Relaxed structures: Ta2VO6

In Ta2VO6, one O atom in 24 (site 1 of 2) was replaced by C, Si or Ge. All runs used one cell of 36 atoms, in which the atoms and the lattice relaxed.

C substituting for O (site 1 of 2) in Ta2VO6 (P42/mnm), 1 in 24, spin-polarized, not the ground state, relaxed in r2SCAN:
{"group": "Imm2", "cell": {"a": 6.713, "b": 18.316, "c": 6.715}, "sites": [["C", "2a", 0, 0, 0.2929], ["O", "2a", 0, 0, 0.6926], ["O", "2b", 0, 0.5, 0.3118], ["O", "2b", 0, 0.5, 0.6915], ["O", "4d", 0, 0.165, 0.2975], ["O", "4d", 0, 0.1674, 0.7059], ["O", "4d", 0, 0.3358, 0.302], ["O", "4d", 0, 0.3376, 0.7038], ["O", "8e", 0.1913, 0.2498, 0.0027], ["O", "8e", 0.1994, 0.4116, 0.0068], ["O", "8e", 0.2023, 0.0862, 0.9928], ["Ta", "4d", 0, 0.0802, 0.4876], ["Ta", "4d", 0, 0.1661, 0.994], ["Ta", "4d", 0, 0.3352, 0.0036], ["Ta", "4d", 0, 0.4151, 0.501], ["V", "2a", 0, 0, 0.0028], ["V", "2b", 0, 0.5, 0.0032], ["V", "4d", 0, 0.249, 0.5025]]}

C substituting for O (site 1 of 2) in Ta2VO6 (P42/mnm), 1 in 24, spin-polarized, not the ground state, relaxed in PBEsol:
{"group": "Imm2", "cell": {"a": 6.711, "b": 18.056, "c": 6.707}, "sites": [["C", "2a", 0, 0, 0.7095], ["O", "2a", 0, 0, 0.3058], ["O", "2b", 0, 0.5, 0.3054], ["O", "2b", 0, 0.5, 0.6926], ["O", "4d", 0, 0.1673, 0.7019], ["O", "4d", 0, 0.1693, 0.2951], ["O", "4d", 0, 0.3339, 0.6985], ["O", "4d", 0, 0.3357, 0.2965], ["O", "8e", 0.1944, 0.2496, 0.9975], ["O", "8e", 0.1995, 0.4134, 0.9936], ["O", "8e", 0.2025, 0.0845, 0.008], ["Ta", "4d", 0, 0.081, 0.5092], ["Ta", "4d", 0, 0.1648, 0.0035], ["Ta", "4d", 0, 0.3349, 0.9972], ["Ta", "4d", 0, 0.4148, 0.4999], ["V", "2a", 0, 0, 0.9954], ["V", "2b", 0, 0.5, 0.9975], ["V", "4d", 0, 0.2491, 0.4969]]}

C substituting for O (site 1 of 2) in Ta2VO6 (P42/mnm), 1 in 24, spin-polarized, not the ground state, relaxed in r2SCAN+rVV10:
{"group": "Imm2", "cell": {"a": 6.693, "b": 18.286, "c": 6.696}, "sites": [["C", "2a", 0, 0, 0.2926], ["O", "2a", 0, 0, 0.6933], ["O", "2b", 0, 0.5, 0.3112], ["O", "2b", 0, 0.5, 0.6921], ["O", "4d", 0, 0.1652, 0.2974], ["O", "4d", 0, 0.1674, 0.7055], ["O", "4d", 0, 0.3354, 0.3022], ["O", "4d", 0, 0.3373, 0.7038], ["O", "8e", 0.1919, 0.2497, 0.0026], ["O", "8e", 0.1994, 0.4118, 0.0072], ["O", "8e", 0.2022, 0.086, 0.9923], ["Ta", "4d", 0, 0.0803, 0.4881], ["Ta", "4d", 0, 0.1661, 0.9944], ["Ta", "4d", 0, 0.3351, 0.0036], ["Ta", "4d", 0, 0.4152, 0.5009], ["V", "2a", 0, 0, 0.0024], ["V", "2b", 0, 0.5, 0.0032], ["V", "4d", 0, 0.249, 0.5025]]}

Si substituting for O (site 1 of 2) in Ta2VO6 (P42/mnm), 1 in 24, spin-polarized, not the ground state, relaxed in r2SCAN:
36
Lattice="-4.8795 4.6606 0 -4.9334 -4.709 0 4.9065 0.0242 9.1506" pbc="T T T"
O -1.619 -1.302 0.009
O -6.718 -1.064 0.009
V -0.144 0.043 0.009
V -4.816 0.071 0.009
Si -7.65 0.368 0.009
O -3.221 1.456 0.009
Ta -2.484 -2.344 1.493
O -3.996 -0.997 1.614
O -0.982 1.069 1.579
O -4.039 3.598 1.625
O -5.707 1.078 1.693
Ta -2.547 2.265 1.693
O -3.47 -3.347 2.987
O -6.471 -1.344 2.975
O -1.516 -1.281 2.982
Ta -4.957 -0.066 3.027
Ta -0.03 0.025 3.063
O -3.378 1.302 3.071
V -2.47 -2.325 4.497
O -4.055 -0.944 4.607
O 0.852 -0.92 4.561
O -5.798 0.925 4.576
O -0.891 0.949 4.592
V -2.443 2.359 4.671
Ta -4.937 0.001 6.105
Ta -0.05 -0.042 6.141
O 1.529 1.326 6.097
O -1.564 -1.32 6.193
O -3.443 1.337 6.181
O -1.489 3.403 6.186
Ta -2.573 -2.419 7.475
O -4.066 -1.086 7.543
O -0.801 1.102 7.475
O -1.008 -3.616 7.589
O 0.91 -0.973 7.554
Ta -2.458 2.341 7.675

Si substituting for O (site 1 of 2) in Ta2VO6 (P42/mnm), 1 in 24, spin-polarized, not the ground state, relaxed in PBEsol:
36
Lattice="-4.8612 4.6519 0 -4.9168 -4.7022 0 4.889 0.0252 9.0011" pbc="T T T"
O -1.563 -1.321 0.009
O -6.677 -1.083 0.009
V -0.14 0.04 0.009
V -4.824 0.077 0.009
Si -7.634 0.365 0.009
O -3.256 1.418 0.009
Ta -2.475 -2.344 1.479
O -3.978 -0.988 1.545
O -0.983 1.068 1.498
O -5.684 1.074 1.644
O -4.043 3.578 1.555
Ta -2.548 2.267 1.667
O -3.453 -3.319 3.003
O -6.446 -1.353 2.958
O -1.516 -1.276 2.992
Ta -4.925 -0.071 2.99
Ta -0.032 0.038 2.982
O -3.364 1.297 3.066
V -2.457 -2.319 4.422
O 0.881 -0.936 4.468
O -5.799 0.951 4.503
O -0.91 0.976 4.515
O -4.008 -0.961 4.551
V -2.429 2.359 4.596
Ta -4.921 0.013 6.036
Ta -0.036 -0.046 6.028
O 1.525 1.322 5.952
O -3.426 1.358 6.015
O -1.488 3.401 6.026
O -1.557 -1.328 6.06
Ta -2.576 -2.41 7.352
O -0.795 1.099 7.374
O -1.011 -3.609 7.52
O -4.071 -1.099 7.463
O 0.911 -0.963 7.473
Ta -2.447 2.333 7.539

Si substituting for O (site 1 of 2) in Ta2VO6 (P42/mnm), 1 in 24, spin-polarized, not the ground state, relaxed in r2SCAN+rVV10:
36
Lattice="-4.8718 4.6372 0 -4.9241 -4.6839 0 4.8979 0.0233 9.1295" pbc="T T T"
O -1.62 -1.279 0.009
O -6.701 -1.069 0.009
V -0.137 0.049 0.009
V -4.81 0.067 0.009
Si -7.63 0.365 0.009
O -3.214 1.431 0.009
Ta -2.48 -2.329 1.488
O -3.998 -0.999 1.609
O -0.971 1.073 1.571
O -4.043 3.571 1.611
O -5.688 1.085 1.685
Ta -2.545 2.25 1.688
O -3.453 -3.337 2.986
O -6.472 -1.326 2.972
O -1.521 -1.267 2.979
Ta -4.95 -0.062 3.023
Ta -0.027 0.025 3.054
O -3.365 1.285 3.072
V -2.465 -2.311 4.488
O 0.844 -0.928 4.549
O -4.054 -0.952 4.597
O -5.783 0.935 4.568
O -0.885 0.958 4.579
V -2.439 2.349 4.659
Ta -4.925 0.002 6.093
Ta -0.053 -0.039 6.124
O 1.532 1.308 6.075
O -1.574 -1.303 6.175
O -3.427 1.324 6.16
O -1.495 3.394 6.168
Ta -2.571 -2.411 7.459
O -4.069 -1.089 7.536
O 0.899 -0.976 7.538
O -0.79 1.108 7.462
O -0.997 -3.588 7.575
Ta -2.454 2.331 7.659

Ge substituting for O (site 1 of 2) in Ta2VO6 (P42/mnm), 1 in 24, spin-polarized, not the ground state, relaxed in r2SCAN:
36
Lattice="-4.907 4.611 0 -4.9898 -4.6857 0 4.9484 0.0374 9.2199" pbc="T T T"
O -4.061 -1.041 1.603
O -0.982 0.994 1.605
Ta -2.51 2.253 1.642
Ta -2.474 -2.233 1.655
O -5.719 1.106 1.709
O -4.092 3.506 1.669
O -6.503 -1.336 2.943
Ta -4.99 -0.031 3.048
O -3.375 1.258 3.026
O -3.483 -3.307 3.054
O -1.473 -1.337 3.109
Ta 0.038 0.024 3.072
V -2.488 -2.328 4.625
O -4.052 -0.929 4.618
O 0.896 -0.892 4.599
O -5.83 0.889 4.605
O -0.882 0.926 4.612
V -2.446 2.321 4.592
Ta -4.911 -0.014 6.145
O -1.432 3.312 6.108
Ta -0.042 0.006 6.169
O -3.442 1.342 6.163
O 1.573 1.296 6.192
O -1.555 -1.299 6.274
O -4.133 -1.143 7.549
O -0.771 1.144 7.508
O -1.023 -3.654 7.612
Ta -2.551 -2.396 7.575
O 0.887 -1.003 7.614
Ta -2.432 2.415 7.562
O 3.054 -1.274 9.219
O -1.847 -1.099 9.219
V 4.726 -0.077 9.219
V 0.044 0.089 9.219
Ge -2.892 0.554 9.219
O 1.704 1.435 9.219

Ge substituting for O (site 1 of 2) in Ta2VO6 (P42/mnm), 1 in 24, spin-polarized, not the ground state, relaxed in r2SCAN+rVV10:
36
Lattice="-4.8987 4.5861 0 -4.9826 -4.6617 0 4.9406 0.0378 9.1941" pbc="T T T"
Ta -2.467 -2.217 1.649
O -4.066 -1.047 1.593
O -0.971 0.995 1.594
Ta -2.508 2.238 1.636
O -5.703 1.111 1.699
O -4.094 3.477 1.656
O -6.504 -1.321 2.938
Ta -4.983 -0.033 3.041
O -3.363 1.238 3.022
O -3.468 -3.294 3.054
O -1.477 -1.32 3.108
Ta 0.04 0.027 3.061
V -2.484 -2.315 4.615
O -4.052 -0.938 4.605
O 0.889 -0.9 4.587
O -5.815 0.897 4.594
O -0.874 0.935 4.597
V -2.442 2.309 4.576
Ta -4.901 -0.011 6.13
O -3.426 1.33 6.138
O -1.435 3.304 6.084
Ta -0.042 0.005 6.151
O 1.578 1.276 6.17
O -1.563 -1.284 6.254
O -4.136 -1.147 7.536
O -0.762 1.149 7.492
Ta -2.425 2.407 7.542
O -1.013 -3.629 7.597
Ta -2.55 -2.386 7.556
O 0.874 -1.009 7.599
O 3.043 -1.247 9.193
O -1.839 -1.099 9.193
V 4.724 -0.078 9.193
V 0.039 0.087 9.193
Ge -2.885 0.551 9.193
O 1.7 1.412 9.193
